Relaxed structures: Bi2S2Se

In a sheet of Bi2S2Se, one Se atom in 7 was replaced by As, Br or I. All runs used one cell of 35 atoms, in which the atoms and the in-plane lattice relaxed.

A sheet of Bi2S2Se, relaxed in r2SCAN+D4:
35
Lattice="8.1202 -7.0323 0 2.03 10.5484 0 0 0 19.8559" pbc="T T F"
S 4.06 -2.344 6.544
S 8.12 -2.344 6.544
S 2.03 1.172 6.544
S 6.09 1.172 6.544
S 4.06 4.688 6.544
S 8.12 4.688 6.544
S 2.03 8.204 6.544
Bi 8.12 -4.688 7.947
Bi 2.03 -1.172 7.947
Bi 6.09 -1.172 7.947
Bi 4.06 2.344 7.947
Bi 8.12 2.344 7.947
Bi 2.03 5.86 7.947
Bi 6.09 5.86 7.947
Se 6.09 -3.516 9.928
Se 0 0 9.928
Se 4.06 0 9.928
Se 8.12 0 9.928
Se 2.03 3.516 9.928
Se 6.09 3.516 9.928
Se 4.06 7.032 9.928
Bi 4.06 -2.344 11.909
Bi 8.12 -2.344 11.909
Bi 2.03 1.172 11.909
Bi 6.09 1.172 11.909
Bi 4.06 4.688 11.909
Bi 8.12 4.688 11.909
Bi 2.03 8.204 11.909
S 8.12 -4.688 13.311
S 2.03 -1.172 13.311
S 6.09 -1.172 13.311
S 4.06 2.344 13.311
S 8.12 2.344 13.311
S 2.03 5.86 13.311
S 6.09 5.86 13.311

As substituting for Se in a sheet of Bi2S2Se, 1 in 7, spin-polarized, relaxed in r2SCAN:
35
Lattice="8.1563 -7.0636 0 2.0391 10.5954 0 0 0 19.8559" pbc="T T F"
S 4.078 4.709 6.547
S 4.089 -2.358 6.561
S 8.154 -2.344 6.561
S 2.02 1.178 6.56
S 6.109 1.17 6.561
S 8.165 4.693 6.56
S 2.049 8.257 6.56
Bi 6.117 -1.177 7.938
Bi 4.092 2.354 7.947
Bi 2.032 5.875 7.947
Bi 6.111 5.898 7.947
Bi 8.158 -4.757 7.984
Bi 1.997 -1.155 7.984
Bi 8.197 2.379 7.984
Se 6.106 -3.536 9.936
As 0 0 9.928
Se 4.081 0.012 9.936
Se 8.165 -0.008 9.936
Se 2.03 3.54 9.92
Se 6.115 3.52 9.92
Se 4.09 7.067 9.92
Bi 4.085 -2.366 11.909
Bi 8.163 -2.343 11.909
Bi 1.999 1.152 11.872
Bi 6.104 1.178 11.909
Bi 4.078 4.709 11.918
Bi 8.198 4.686 11.872
Bi 2.038 8.288 11.872
S 8.147 -4.725 13.296
S 2.03 -1.161 13.296
S 6.117 -1.177 13.309
S 4.086 2.362 13.295
S 8.175 2.354 13.296
S 2.042 5.876 13.295
S 6.107 5.89 13.295

As substituting for Se in a sheet of Bi2S2Se, 1 in 7, spin-polarized, relaxed in PBEsol:
35
Lattice="8.0712 -6.9899 0 2.0178 10.4848 0 0 0 19.8559" pbc="T T F"
S 4.05 -2.335 6.568
S 8.068 -2.315 6.568
S 2.003 1.167 6.561
S 6.042 1.155 6.568
S 8.076 4.646 6.561
S 4.036 4.66 6.552
S 2.027 8.166 6.561
Bi 8.068 -4.705 8.004
Bi 6.053 -1.165 7.964
Bi 1.981 -1.14 8.004
Bi 4.043 2.327 7.965
Bi 8.111 2.35 8.004
Bi 2.012 5.82 7.965
Bi 6.052 5.832 7.965
Se 6.045 -3.501 9.933
As 0 0 9.928
Se 4.034 0.01 9.933
Se 8.081 -0.004 9.933
Se 2.009 3.499 9.923
Se 6.055 3.485 9.923
Se 4.044 6.996 9.923
Bi 4.037 -2.337 11.891
Bi 8.077 -2.325 11.891
Bi 1.978 1.145 11.852
Bi 6.046 1.168 11.891
Bi 8.108 4.635 11.852
Bi 4.036 4.66 11.892
Bi 2.021 8.199 11.852
S 8.062 -4.671 13.295
S 2.013 -1.151 13.295
S 6.053 -1.165 13.304
S 4.047 2.34 13.288
S 8.086 2.328 13.295
S 2.021 5.81 13.288
S 6.039 5.83 13.288

As substituting for Se in a sheet of Bi2S2Se, 1 in 7, spin-polarized, relaxed in r2SCAN+D4:
35
Lattice="8.1195 -7.0317 0 2.0299 10.5475 0 0 0 19.8559" pbc="T T F"
S 4.06 4.688 6.544
S 4.069 -2.347 6.558
S 8.118 -2.335 6.558
S 2.012 1.172 6.556
S 6.083 1.166 6.558
S 8.128 4.672 6.556
S 2.039 8.218 6.556
Bi 6.09 -1.172 7.945
Bi 8.119 -4.735 7.986
Bi 1.989 -1.149 7.986
Bi 4.072 2.343 7.95
Bi 8.16 2.367 7.986
Bi 2.023 5.849 7.95
Bi 6.084 5.871 7.95
Se 6.08 -3.519 9.934
As 0 0 9.928
Se 4.062 0.01 9.934
Se 8.127 -0.007 9.934
Se 2.022 3.523 9.921
Se 6.087 3.506 9.921
Se 4.07 7.035 9.921
Bi 4.066 -2.355 11.906
Bi 8.126 -2.333 11.906
Bi 1.989 1.149 11.87
Bi 6.077 1.172 11.906
Bi 4.06 4.688 11.911
Bi 8.16 4.664 11.87
Bi 2.03 8.25 11.87
S 8.11 -4.703 13.3
S 2.022 -1.157 13.3
S 6.09 -1.172 13.312
S 8.137 2.343 13.3
S 4.067 2.35 13.298
S 2.032 5.85 13.298
S 6.081 5.863 13.298

Br substituting for Se in a sheet of Bi2S2Se, 1 in 7, relaxed in r2SCAN:
35
Lattice="8.2259 -7.1238 0 2.0565 10.6857 0 0 0 19.8559" pbc="T T F"
S 2.084 1.2 6.549
S 8.201 4.767 6.549
S 2.054 8.281 6.549
S 4.118 -2.371 6.57
S 8.22 -2.372 6.57
S 6.17 1.181 6.57
S 4.113 4.749 6.609
Bi 8.213 -4.681 7.837
Bi 2.122 -1.21 7.837
Bi 8.173 2.33 7.837
Bi 6.169 -1.187 8.035
Bi 4.096 2.389 7.989
Bi 2.077 5.944 7.989
Bi 6.165 5.915 7.989
Se 6.187 -3.569 9.926
Br 0 0 9.928
Se 4.098 -0.011 9.926
Se 8.223 0.018 9.926
Se 2.059 3.544 9.93
Se 6.184 3.573 9.93
Se 4.096 7.131 9.93
Bi 4.113 4.749 11.821
Bi 4.117 -2.353 11.867
Bi 8.205 -2.382 11.867
Bi 6.186 1.173 11.867
Bi 2.109 1.232 12.019
Bi 8.161 4.772 12.019
Bi 2.069 8.243 12.019
S 6.169 -1.187 13.247
S 8.229 -4.719 13.307
S 2.081 -1.205 13.307
S 4.113 2.381 13.286
S 8.198 2.362 13.307
S 2.062 5.934 13.286
S 6.164 5.933 13.286

Br substituting for Se in a sheet of Bi2S2Se, 1 in 7, relaxed in PBEsol:
35
Lattice="8.1435 -7.0525 0 2.0359 10.5787 0 0 0 19.8559" pbc="T T F"
S 4.087 -2.35 6.582
S 8.136 -2.338 6.582
S 2.057 1.189 6.562
S 6.101 1.162 6.582
S 4.072 4.702 6.612
S 8.121 4.713 6.562
S 2.037 8.203 6.562
Bi 8.134 -4.638 7.871
Bi 2.096 -1.199 7.871
Bi 8.093 2.311 7.871
Bi 4.058 2.364 8.009
Bi 2.054 5.883 8.009
Bi 6.103 5.858 8.009
Bi 6.108 -1.175 8.05
Se 6.12 -3.543 9.93
Br 0 0 9.928
Se 4.05 -0.002 9.93
Se 8.152 0.02 9.93
Se 2.027 3.507 9.926
Se 6.129 3.529 9.926
Se 4.059 7.07 9.926
Bi 8.125 -2.356 11.847
Bi 4.076 -2.332 11.847
Bi 6.122 1.162 11.847
Bi 4.072 4.702 11.805
Bi 2.086 1.215 11.985
Bi 8.084 4.726 11.985
Bi 2.045 8.164 11.985
S 6.108 -1.175 13.244
S 8.142 -4.677 13.294
S 2.058 -1.187 13.294
S 8.123 2.337 13.294
S 4.079 2.364 13.274
S 2.044 5.864 13.274
S 6.093 5.877 13.274

Br substituting for Se in a sheet of Bi2S2Se, 1 in 7, relaxed in r2SCAN+D4:
35
Lattice="8.1886 -7.0915 0 2.0471 10.6373 0 0 0 19.8559" pbc="T T F"
S 2.075 1.196 6.544
S 8.163 4.745 6.544
S 2.045 8.243 6.544
S 4.103 -2.361 6.568
S 8.182 -2.358 6.568
S 6.14 1.173 6.568
S 4.094 4.728 6.605
Bi 8.177 -4.663 7.839
Bi 2.11 -1.204 7.839
Bi 8.138 2.321 7.839
Bi 6.141 -1.182 8.039
Bi 4.08 2.378 7.993
Bi 2.067 5.915 7.993
Bi 6.137 5.89 7.993
Se 6.158 -3.557 9.927
Br 0 0 9.928
Se 4.076 -0.009 9.927
Se 8.19 0.02 9.927
Se 2.046 3.526 9.929
Se 6.159 3.555 9.929
Se 4.078 7.103 9.929
Bi 4.094 4.728 11.817
Bi 8.169 -2.37 11.863
Bi 4.099 -2.344 11.863
Bi 6.156 1.168 11.863
Bi 2.098 1.225 12.017
Bi 8.126 4.75 12.017
Bi 2.059 8.208 12.017
S 8.19 -4.697 13.312
S 2.073 -1.199 13.312
S 6.141 -1.182 13.25
S 4.096 2.373 13.288
S 8.161 2.35 13.312
S 2.054 5.904 13.288
S 6.133 5.906 13.288

I substituting for Se in a sheet of Bi2S2Se, 1 in 7, relaxed in r2SCAN:
35
Lattice="8.2325 -7.1295 0 2.0581 10.6943 0 0 0 19.8559" pbc="T T F"
S 4.18 -2.41 6.529
S 8.229 -2.304 6.529
S 6.113 1.149 6.529
S 2.105 1.205 6.528
S 8.195 4.786 6.528
S 2.049 8.269 6.528
S 4.116 4.753 6.611
Bi 8.205 -4.636 7.766
Bi 2.173 -1.223 7.766
Bi 8.145 2.294 7.766
Bi 6.174 -1.188 8.032
Bi 4.094 2.388 7.988
Bi 6.175 5.916 7.988
Bi 2.08 5.955 7.988
Se 6.2 -3.585 9.917
I 0 0 9.928
Se 4.086 -0.012 9.917
Se 8.237 0.033 9.917
Se 2.054 3.532 9.939
Se 6.205 3.577 9.939
Se 4.09 7.15 9.939
Bi 4.116 4.753 11.824
Bi 4.115 -2.351 11.868
Bi 8.211 -2.39 11.868
Bi 6.197 1.176 11.868
Bi 2.146 1.271 12.09
Bi 8.117 4.787 12.09
Bi 2.086 8.201 12.09
S 6.174 -1.188 13.245
S 8.242 -4.704 13.328
S 2.096 -1.221 13.328
S 4.177 2.415 13.327
S 8.185 2.36 13.328
S 2.061 5.869 13.327
S 6.11 5.975 13.327

I substituting for Se in a sheet of Bi2S2Se, 1 in 7, relaxed in PBEsol:
35
Lattice="8.1465 -7.0551 0 2.0366 10.5827 0 0 0 19.8559" pbc="T T F"
S 4.153 -2.387 6.54
S 8.138 -2.265 6.54
S 6.039 1.125 6.54
S 2.072 1.197 6.541
S 8.11 4.724 6.541
S 2.037 8.189 6.541
S 4.073 4.703 6.614
Bi 8.126 -4.589 7.798
Bi 2.146 -1.216 7.798
Bi 8.057 2.277 7.798
Bi 4.053 2.364 8.009
Bi 2.058 5.891 8.009
Bi 6.109 5.855 8.009
Bi 6.11 -1.176 8.052
Se 6.131 -3.564 9.928
I 0 0 9.928
Se 4.031 0 9.928
Se 8.168 0.036 9.928
Se 2.015 3.491 9.928
Se 6.152 3.527 9.928
Se 4.053 7.092 9.928
Bi 8.125 -2.363 11.847
Bi 4.074 -2.328 11.847
Bi 6.13 1.163 11.847
Bi 4.073 4.703 11.804
Bi 2.126 1.251 12.058
Bi 8.037 4.743 12.058
Bi 2.057 8.116 12.058
S 6.11 -1.176 13.242
S 8.146 -4.662 13.315
S 2.073 -1.196 13.315
S 8.111 2.331 13.315
S 4.144 2.403 13.316
S 2.045 5.793 13.316
S 6.031 5.915 13.316

I substituting for Se in a sheet of Bi2S2Se, 1 in 7, relaxed in r2SCAN+D4:
35
Lattice="8.19 -7.0928 0 2.0475 10.6391 0 0 0 19.8559" pbc="T T F"
S 4.163 -2.4 6.522
S 8.187 -2.287 6.522
S 6.077 1.141 6.522
S 2.092 1.2 6.519
S 8.152 4.758 6.519
S 2.04 8.227 6.519
S 4.095 4.729 6.603
Bi 8.165 -4.613 7.763
Bi 2.16 -1.218 7.763
Bi 8.103 2.285 7.763
Bi 6.143 -1.182 8.034
Bi 4.075 2.377 7.99
Bi 2.069 5.922 7.99
Bi 6.142 5.887 7.99
Se 6.166 -3.569 9.92
I 0 0 9.928
Se 4.063 -0.009 9.92
Se 8.198 0.032 9.92
Se 2.039 3.515 9.936
Se 6.174 3.555 9.936
Se 4.072 7.116 9.936
Bi 4.095 4.729 11.822
Bi 8.169 -2.376 11.866
Bi 4.096 -2.34 11.866
Bi 6.163 1.169 11.866
Bi 2.135 1.262 12.093
Bi 8.078 4.764 12.093
Bi 2.073 8.16 12.093
S 8.197 -4.681 13.337
S 2.085 -1.212 13.337
S 6.143 -1.182 13.252
S 8.145 2.347 13.337
S 4.16 2.405 13.334
S 2.05 5.834 13.334
S 6.074 5.947 13.334
